Relaxed structures: Li2TaNbP2Cl2

In Li2TaNbP2Cl2, every Cl atom was replaced by F or I. Each began in the structure of Li2TaNbP2Cl2, and the atoms and the lattice relaxed within its symmetry.

Li2TaNbP2Cl2 (P-6m2), unstable to distortion according to a learned potential, relaxed in PBEsol:
{"group": "P-6m2", "cell": {"a": 3.34, "c": 42.498}, "sites": [["Cl", "2g", 0, 0, 0.0408], ["Cl", "2g", 0, 0, 0.29], ["Cl", "2g", 0, 0, 0.3717], ["Li", "2i", "2/3", "1/3", 0.101], ["Li", "2i", "2/3", "1/3", 0.2412], ["Li", "2i", "2/3", "1/3", 0.4309], ["Nb", "1b", 0, 0, 0.5], ["Nb", "2h", "1/3", "2/3", 0.3336], ["P", "2h", "1/3", "2/3", 0.1328], ["P", "2h", "1/3", "2/3", 0.2072], ["P", "2h", "1/3", "2/3", 0.4626], ["Ta", "1c", "1/3", "2/3", 0], ["Ta", "2g", 0, 0, 0.1703]]}
